Relaxed structures: GeSi2C2Sn

One point defect at a time was put into GeSi2C2Sn: C vacancy (next to 4 Si); Ge vacancy; Si-on-Sn antisite. The perfect cell has 24 atoms. Its lattice was held, and the atoms relaxed.

A neutral C vacancy (next to 4 Si) in GeSi2C2Sn (P3m1), 24-atom cell, relaxed in r2SCAN (VASP):
{"group": "P3m1", "cell": {"a": 7.018, "c": 8.73}, "sites": [["C", "1c", "2/3", "1/3", 0.0468], ["C", "3d", 0.0078, 0.5039, 0.3271], ["C", "3d", 0.1668, 0.3335, 0.0508], ["Ge", "1b", "1/3", "2/3", 0.6585], ["Ge", "3d", 0.2892, 0.1446, 0.6481], ["Si", "1a", 0, 0, 0.3832], ["Si", "1c", "2/3", "1/3", 0.2591], ["Si", "3d", 0.1785, 0.357, 0.2655], ["Si", "3d", 0.5017, 0.0034, 0.5444], ["Sn", "1b", "1/3", "2/3", 0.9567], ["Sn", "3d", 0.3319, 0.1659, 0.9573]]}

A neutral C vacancy (next to 4 Si) in GeSi2C2Sn (P3m1), 24-atom cell, relaxed in PBEsol (VASP):
{"group": "P3m1", "cell": {"a": 6.966, "c": 8.76}, "sites": [["C", "1c", "2/3", "1/3", 0.0479], ["C", "3d", 0.0047, 0.5024, 0.3264], ["C", "3d", 0.167, 0.334, 0.051], ["Ge", "1b", "1/3", "2/3", 0.6573], ["Ge", "3d", 0.2747, 0.1374, 0.6502], ["Si", "1a", 0, 0, 0.3809], ["Si", "1c", "2/3", "1/3", 0.2595], ["Si", "3d", 0.1785, 0.357, 0.2653], ["Si", "3d", 0.5047, 0.0095, 0.5431], ["Sn", "1b", "1/3", "2/3", 0.9559], ["Sn", "3d", 0.3325, 0.1663, 0.9581]]}

A neutral Ge vacancy in GeSi2C2Sn (P3m1), 24-atom cell, relaxed in r2SCAN (VASP):
{"group": "P3m1", "cell": {"a": 7.018, "c": 8.73}, "sites": [["C", "1b", "1/3", "2/3", 0.0486], ["C", "1c", "2/3", "1/3", 0.3189], ["C", "3d", 0.1624, 0.3248, 0.3221], ["C", "3d", 0.3283, 0.1641, 0.0385], ["Ge", "3d", 0.0134, 0.5067, 0.6532], ["Si", "1b", "1/3", "2/3", 0.2621], ["Si", "1c", "2/3", "1/3", 0.5319], ["Si", "3d", 0.1299, 0.2598, 0.5361], ["Si", "3d", 0.3262, 0.1631, 0.2486], ["Sn", "1a", 0, 0, 0.9196], ["Sn", "3d", 0.5003, 0.0006, 0.956]]}

A neutral Si-on-Sn antisite in GeSi2C2Sn (P3m1), 24-atom cell, relaxed in r2SCAN (VASP):
{"group": "P3m1", "cell": {"a": 7.018, "c": 8.73}, "sites": [["C", "1b", "1/3", "2/3", 0.0425], ["C", "1c", "2/3", "1/3", 0.3081], ["C", "3d", 0.1635, 0.3269, 0.3205], ["C", "3d", 0.3049, 0.1525, 0.0337], ["Ge", "1a", 0, 0, 0.6779], ["Ge", "3d", 0.5003, 0.0006, 0.6494], ["Si", "1a", 0, 0, 0.9647], ["Si", "1b", "1/3", "2/3", 0.2564], ["Si", "1c", "2/3", "1/3", 0.5276], ["Si", "3d", 0.1622, 0.3244, 0.5392], ["Si", "3d", 0.3239, 0.162, 0.2489], ["Sn", "3d", 0.0004, 0.5002, 0.9493]]}

A neutral Si-on-Sn antisite in GeSi2C2Sn (P3m1), 24-atom cell, relaxed in PBEsol (VASP):
{"group": "P3m1", "cell": {"a": 6.966, "c": 8.76}, "sites": [["C", "1b", "1/3", "2/3", 0.043], ["C", "1c", "2/3", "1/3", 0.3063], ["C", "3d", 0.164, 0.328, 0.3186], ["C", "3d", 0.306, 0.153, 0.0341], ["Ge", "1a", 0, 0, 0.6811], ["Ge", "3d", 0.0001, 0.5001, 0.6514], ["Si", "1a", 0, 0, 0.9672], ["Si", "1b", "1/3", "2/3", 0.257], ["Si", "1c", "2/3", "1/3", 0.525], ["Si", "3d", 0.1612, 0.3224, 0.5363], ["Si", "3d", 0.3254, 0.1627, 0.2493], ["Sn", "3d", 0.0004, 0.5002, 0.9504]]}
